Relaxed structures: Cu2CdSnS4

In Cu2CdSnS4, one S atom in 16 was replaced by P or Se. All runs used one cell of 32 atoms, in which the atoms and the lattice relaxed.

Se substituting for S in Cu2CdSnS4 (I-42m), 1 in 16, relaxed in r2SCAN:
32
Lattice="5.6 5.6 0 -5.6001 5.6001 -0.0058 0.0056 5.5943 10.9107" pbc="T T T"
Sn 2.784 8.416 0.015
Cd 0.001 11.199 0.027
S 1.445 4.155 1.496
S -1.449 7.049 1.513
S 4.142 7.058 1.521
S 1.444 9.756 1.549
Cu 0 2.811 2.703
Cu -2.802 5.615 2.728
Cu 2.789 5.6 2.703
Cu -0.016 8.402 2.728
S -1.339 4.263 3.905
S 1.337 6.938 3.905
S -4.256 6.973 3.907
S -1.373 9.856 3.907
Sn 0.005 5.595 5.45
Cd -2.8 8.4 5.439
Cd 2.837 8.363 5.38
Sn -0.01 11.21 5.415
S -1.354 6.954 6.961
S -4.245 9.845 6.967
Se 1.383 9.817 7.018
S -1.352 12.552 6.952
Cu -2.785 11.192 8.156
Cu 0.008 13.985 8.156
Cu -0.063 8.302 8.283
Cu 2.898 11.263 8.283
S 1.464 7.009 9.406
S -1.459 9.747 9.397
S 4.191 9.736 9.406
S 1.453 12.659 9.397
Cd 0 11.199 10.899
Sn -2.791 13.991 10.901

Se substituting for S in Cu2CdSnS4 (I-42m), 1 in 16, relaxed in PBE:
32
Lattice="5.6493 5.6493 0 -5.6491 5.6491 -0.0054 0.0054 5.6439 11.0411" pbc="T T T"
Sn 2.81 8.489 0.016
Cd 0.002 11.296 0.024
S 1.451 4.198 1.525
S -1.456 7.105 1.54
S 4.187 7.112 1.546
S 1.451 9.848 1.573
Cu 0 2.835 2.737
Cu 2.814 5.649 2.737
Cu -2.826 5.662 2.76
Cu -0.013 8.475 2.76
S -1.357 4.292 3.944
S -4.285 7.039 3.946
S 1.357 7.006 3.944
S -1.39 9.935 3.946
Cd 2.861 8.438 5.449
Sn 0.005 5.644 5.514
Cd -2.827 8.476 5.505
Sn -0.012 11.31 5.478
S -1.369 12.668 7.043
S -1.373 7.022 7.052
S -4.276 9.925 7.059
Se 1.398 9.9 7.11
Cu -2.81 11.29 8.255
Cu 0.009 14.108 8.255
Cu -0.065 8.376 8.379
Cu 2.922 11.364 8.379
S 1.47 7.067 9.51
S -1.465 9.839 9.502
S 4.232 9.828 9.51
S 1.46 12.764 9.502
Cd 0.001 11.298 11.031
Sn -2.817 14.115 11.033
